Relaxed structures: Ge2Sb2Te5

Biaxial strain was applied to Ge2Sb2Te5 in the (0001) plane. Positive strain is tensile. Indices refer to the conventional cell of the ordered crystal (P-3m1). The atoms and the rest of the lattice relaxed, so that the only stress is the imposed one.

Ge2Sb2Te5 (P-3m1), relaxed in rev-vdW-DF2 (Quantum ESPRESSO):
{"group": "P-3m1", "cell": {"a": 4.269, "c": 17.158}, "sites": [["Ge", "2d", "1/3", "2/3", 0.1], ["Sb", "2c", 0, 0, 0.3158], ["Te", "1a", 0, 0, 0], ["Te", "2d", "1/3", "2/3", 0.416], ["Te", "2d", "1/3", "2/3", 0.8026]]}

Ge2Sb2Te5 (P-3m1), -1% biaxial strain in the (0001) plane, relaxed in rev-vdW-DF2 (Quantum ESPRESSO):
{"group": "P-3m1", "cell": {"a": 4.226, "c": 17.331}, "sites": [["Ge", "2d", "1/3", "2/3", 0.0998], ["Sb", "2c", 0, 0, 0.3152], ["Te", "1a", 0, 0, 0], ["Te", "2d", "1/3", "2/3", 0.4153], ["Te", "2d", "1/3", "2/3", 0.8031]]}

Ge2Sb2Te5 (P-3m1), -2% biaxial strain in the (0001) plane, relaxed in rev-vdW-DF2 (Quantum ESPRESSO):
{"group": "P-3m1", "cell": {"a": 4.184, "c": 17.505}, "sites": [["Ge", "2d", "1/3", "2/3", 0.0995], ["Sb", "2c", 0, 0, 0.3146], ["Te", "1a", 0, 0, 0], ["Te", "2d", "1/3", "2/3", 0.4148], ["Te", "2d", "1/3", "2/3", 0.8035]]}

Ge2Sb2Te5 (P-3m1), -3% biaxial strain in the (0001) plane, relaxed in rev-vdW-DF2 (Quantum ESPRESSO):
{"group": "P-3m1", "cell": {"a": 4.141, "c": 17.66}, "sites": [["Ge", "2d", "1/3", "2/3", 0.0995], ["Sb", "2c", 0, 0, 0.3146], ["Te", "1a", 0, 0, 0], ["Te", "2d", "1/3", "2/3", 0.4149], ["Te", "2d", "1/3", "2/3", 0.8037]]}

Ge2Sb2Te5 (P-3m1), -3% biaxial strain in the (0001) plane, other dimensions held, relaxed in rev-vdW-DF2 (Quantum ESPRESSO):
{"group": "P-3m1", "cell": {"a": 4.141, "c": 17.157}, "sites": [["Ge", "2d", "1/3", "2/3", 0.1004], ["Sb", "2c", 0, 0, 0.3181], ["Te", "1a", 0, 0, 0], ["Te", "2d", "1/3", "2/3", 0.4209], ["Te", "2d", "1/3", "2/3", 0.8016]]}
